Relaxed structures: Mo4SSe6Te

In Mo4SSe6Te, every Mo atom was replaced by V, Zr or Nb. Each began in the structure of Mo4SSe6Te, and the atoms and the lattice relaxed within its symmetry.

Mo4SSe6Te (Cm), relaxed in r2SCAN+D3(BJ) (VASP):
{"group": "Cm", "cell": {"a": 26.904, "b": 3.314, "c": 5.732, "beta": 102.16}, "sites": [["Mo", "2a", 0.1211, 0, 0.7834], ["Mo", "2a", 0.1212, 0.5, 0.2909], ["Mo", "2a", 0.3782, 0.5, 0.2161], ["Mo", "2a", 0.3784, 0, 0.7084], ["S", "2a", 0.4352, 0.5, 0.6017], ["Se", "2a", 0.0579, 0, 0.3906], ["Se", "2a", 0.0592, 0.5, 0.893], ["Se", "2a", 0.1844, 0, 0.5162], ["Se", "2a", 0.3144, 0.5, 0.484], ["Se", "2a", 0.3159, 0, 0.9826], ["Se", "2a", 0.4411, 0, 0.1079], ["Te", "2a", 0.1929, 0.5, 0.0252]]}

Mo4SSe6Te (Cm), relaxed in rev-vdW-DF2 (VASP):
{"group": "Cm", "cell": {"a": 26.924, "b": 3.314, "c": 5.731, "beta": 102.14}, "sites": [["Mo", "2a", 0.1212, 0, 0.7838], ["Mo", "2a", 0.1214, 0.5, 0.2911], ["Mo", "2a", 0.3781, 0.5, 0.2158], ["Mo", "2a", 0.3784, 0, 0.7082], ["S", "2a", 0.4356, 0.5, 0.6018], ["Se", "2a", 0.0574, 0, 0.3904], ["Se", "2a", 0.0586, 0.5, 0.8925], ["Se", "2a", 0.1852, 0, 0.5172], ["Se", "2a", 0.3136, 0.5, 0.4833], ["Se", "2a", 0.3152, 0, 0.9816], ["Se", "2a", 0.4417, 0, 0.1083], ["Te", "2a", 0.1938, 0.5, 0.026]]}

V4SSe6Te (Cm), spin-polarized, relaxed in rev-vdW-DF2 (VASP):
{"group": "Cm", "cell": {"a": 26.217, "b": 3.313, "c": 5.768, "beta": 102.36}, "sites": [["S", "2a", 0.4349, 0.5, 0.6006], ["Se", "2a", 0.0573, 0, 0.3917], ["Se", "2a", 0.0594, 0.5, 0.894], ["Se", "2a", 0.1826, 0, 0.5136], ["Se", "2a", 0.3156, 0.5, 0.4858], ["Se", "2a", 0.3179, 0, 0.9852], ["Se", "2a", 0.4412, 0, 0.1068], ["Te", "2a", 0.1929, 0.5, 0.0255], ["V", "2a", 0.1188, 0, 0.7789], ["V", "2a", 0.1196, 0.5, 0.2897], ["V", "2a", 0.3797, 0.5, 0.2192], ["V", "2a", 0.3802, 0, 0.709]]}

Zr4SSe6Te (Cm), relaxed in rev-vdW-DF2 (VASP):
{"group": "Cm", "cell": {"a": 26.905, "b": 3.684, "c": 6.395, "beta": 103.57}, "sites": [["S", "2a", 0.4378, 0.5, 0.5996], ["Se", "2a", 0.0564, 0, 0.3872], ["Se", "2a", 0.0571, 0.5, 0.8977], ["Se", "2a", 0.1863, 0, 0.5202], ["Se", "2a", 0.3137, 0, 0.9717], ["Se", "2a", 0.3139, 0.5, 0.4882], ["Se", "2a", 0.4418, 0, 0.1168], ["Te", "2a", 0.1949, 0.5, 0.021], ["Zr", "2a", 0.1162, 0, 0.7781], ["Zr", "2a", 0.1234, 0.5, 0.2937], ["Zr", "2a", 0.3745, 0.5, 0.2118], ["Zr", "2a", 0.3839, 0, 0.7142]]}

Nb4SSe6Te (Cm), relaxed in rev-vdW-DF2 (VASP):
{"group": "Cm", "cell": {"a": 26.61, "b": 3.454, "c": 5.994, "beta": 102.16}, "sites": [["Nb", "2a", 0.1197, 0, 0.7815], ["Nb", "2a", 0.1208, 0.5, 0.2903], ["Nb", "2a", 0.379, 0, 0.7015], ["Nb", "2a", 0.3791, 0.5, 0.2259], ["S", "2a", 0.4373, 0.5, 0.6039], ["Se", "2a", 0.0557, 0, 0.3902], ["Se", "2a", 0.0572, 0.5, 0.8937], ["Se", "2a", 0.1857, 0, 0.5143], ["Se", "2a", 0.3119, 0.5, 0.4852], ["Se", "2a", 0.3159, 0, 0.9855], ["Se", "2a", 0.4422, 0, 0.1045], ["Te", "2a", 0.1955, 0.5, 0.0235]]}

V4SSe6Te (Cm), held on the lattice of Mo4SSe6Te, spin-polarized, relaxed in r2SCAN+D3(BJ) (VASP):
{"group": "Cm", "cell": {"a": 26.903, "b": 3.313, "c": 5.733, "beta": 102.14}, "sites": [["S", "2a", 0.4328, 0.5, 0.6009], ["Se", "2a", 0.0598, 0, 0.3915], ["Se", "2a", 0.0619, 0.5, 0.894], ["Se", "2a", 0.1812, 0, 0.5113], ["Se", "2a", 0.3168, 0.5, 0.4875], ["Se", "2a", 0.319, 0, 0.9878], ["Se", "2a", 0.439, 0, 0.1069], ["Te", "2a", 0.1912, 0.5, 0.0225], ["V", "2a", 0.1199, 0, 0.7792], ["V", "2a", 0.1205, 0.5, 0.2894], ["V", "2a", 0.3789, 0.5, 0.219], ["V", "2a", 0.379, 0, 0.7099]]}

V4SSe6Te (Cm), held on the lattice of Mo4SSe6Te, spin-polarized, relaxed in rev-vdW-DF2 (VASP):
{"group": "Cm", "cell": {"a": 26.921, "b": 3.314, "c": 5.732, "beta": 102.14}, "sites": [["S", "2a", 0.434, 0.5, 0.6014], ["Se", "2a", 0.0582, 0, 0.3909], ["Se", "2a", 0.0602, 0.5, 0.8931], ["Se", "2a", 0.1805, 0, 0.5115], ["Se", "2a", 0.3175, 0.5, 0.4873], ["Se", "2a", 0.3197, 0, 0.9874], ["Se", "2a", 0.4405, 0, 0.1076], ["Te", "2a", 0.191, 0.5, 0.024], ["V", "2a", 0.1184, 0, 0.7785], ["V", "2a", 0.1191, 0.5, 0.2886], ["V", "2a", 0.3803, 0.5, 0.2196], ["V", "2a", 0.3806, 0, 0.7102]]}
